Crystal record: HfTiZr2Ni2Si6 (Cm)

HfTiZr2Ni2Si6 was derived from TiNbNiSi3 (Amm2; itself made from TiSi2 by substitution) by replacing Nb by Zr, then replacing 50% of the Ti by Hf in an ordered pattern.

r2SCAN: meta-GGA DFT (VASP), gave the structure
HSE06: hybrid DFT (VASP), at the r2SCAN geometry
PBEsol: plane-wave DFT (VASP), relaxed for itself
MACE-MPA-0: machine-learned potential, relaxed for itself

Computing times, on virtual CPUs of a shared Intel Xeon server
Method | k-points | One run
r2SCAN (VASP) | 7×7×5 | not given
r2SCAN (GPAW) | 7×7×5 | 20 min on 8 CPUs
PBEsol (VASP) | 7×7×5 | not given
HLE17 (VASP) | 7×7×5 | not given
HSE06 (VASP) | 6×6×6 | not given
MACE-MPA-0 | n/a | under 1 s on 1 CPU
One run is the wall time to compute the 12-atom cell from scratch, at fixed geometry with those k-points, plus any analysis of its bands, orbitals and charges, which differs between methods. HSE06 (VASP) takes its exact exchange from every second k-point along each axis.

The properties listed below are for a state with no moment on Ni. HSE06 tends to make a metal's bands too wide and its moments too large, so a GGA is often nearer to measurement. The density of states is a broadened average over interpolated bands, and can be 20% or more from the value at the Fermi level itself.

Property | r2SCAN | HSE06 | PBEsol | MACE-MPA-0
Formation energy (eV/atom) | −0.445 | n/a | −0.540 | −0.487
Volume per atom (Å³) | 15.62 | n/a | 15.28 | 15.78
Density of states within 0.4 eV of E_F (states/eV per atom) | 0.57 | 0.41 | 0.62 | n/a

It has no band gap in r2SCAN. It has none in HSE06 either.

At 0 K, MACE-MPA-0 finds it unstable, with imaginary vibration at the zone centre (down to 65i cm⁻¹). Its r2SCAN energy of mixing from TiZrNiSi3 and HfZrNiSi3 in the Amm2 structure is +13 meV/atom.

Monoclinic, Cm (No. 8), with a = 7.399 Å, b = 7.297 Å, c = 7.181 Å, β = 104.7°
Si 2a (0.980, 0, 0.909), 2a (0.476, 0, 0.908), 4b (0.042, 0.250, 0.169), 2a (0.611, 0, 0.488), 2a (0.130, 0, 0.487)
Hf 2a (0.799, 0, 0.199)
Ti 2a (0.297, 0, 0.188)
Ni 4b (0.363, 0.240, 0.450)
Zr 4b (0.199, 0.250, 0.791)